Crystal record: Ce2TeH4 (R-3m)

This crystal was derived from La2TeH4 (R-3m) by replacing La by Ce.

How was it computed?
Structure relaxed by PBEsol in our DFT code. Relaxed separately: the machine-learned potential MACE-MPA-0 and r2SCAN (our DFT code).

Computing times, on virtual CPUs of a shared AMD EPYC server
Method | k-points | One run
PBEsol (our DFT code) | 10×10×10 | 91 s on 1 CPU
r2SCAN (our DFT code) | 10×10×10 | 95 s on 2 CPUs
mBEEF (VASP) | 10×10×10 | not given
HSE06 (our DFT code) | 10×10×10 | 5.6 min on 16 CPUs
MACE-MPA-0 | n/a | under 1 s on 1 CPU
One run is the wall time to compute the 7-atom cell from scratch, at fixed geometry with those k-points, plus any analysis of its bands, orbitals and charges, which differs between methods.

The density of states is a broadened average over interpolated bands, and can be 20% or more from the value at the Fermi level itself. Bulk Ce2TeH4 was computed with parallel spins. At its relaxed geometry under PBEsol, the lower of two antiparallel starts ends within 15 meV per magnetic atom, so the true order is left open. A review of the runs doubts the formation energy from HSE06 (our DFT code), as the reference from which the result counts may be unsound.

Where are the atoms?
data_Ce2TeH4
_symmetry_space_group_name_H-M 'R-3m'
_symmetry_Int_Tables_number 166
_cell_length_a 3.943
_cell_length_b 3.943
_cell_length_c 22.972
_cell_angle_alpha 90
_cell_angle_beta 90
_cell_angle_gamma 120
loop_
_atom_site_label
_atom_site_fract_x
_atom_site_fract_y
_atom_site_fract_z
H1 0 0 0.1354
H2 0 0 0.4342
Te1 0 0 0
Ce1 0 0 0.2377

What is known of its stability?
At 0 K, PBEsol finds no imaginary vibration at the zone centre.

What does the calculation predict?
Formation energy (eV/atom): PBEsol gives −0.757, MACE-MPA-0 gives −0.809, r2SCAN gives −0.893
Spin moment per atom (μB): PBEsol gives 0.29, r2SCAN gives 0.29
Volume per atom (Å³): PBEsol gives 14.73, MACE-MPA-0 gives 15.34, r2SCAN gives 15.82
Bulk modulus (GPa): PBEsol gives 71, MACE-MPA-0 gives 58
Density of states at E_F (states/eV per atom): PBEsol gives 1.99, r2SCAN gives 1.80
Shear modulus (GPa): PBEsol gives 44, MACE-MPA-0 gives 45

It has no band gap in PBEsol, and the states at the Fermi level are mainly Ce f. The hybrid HSE06 in our DFT code disagrees on the formation energy, giving −1.163 eV/atom.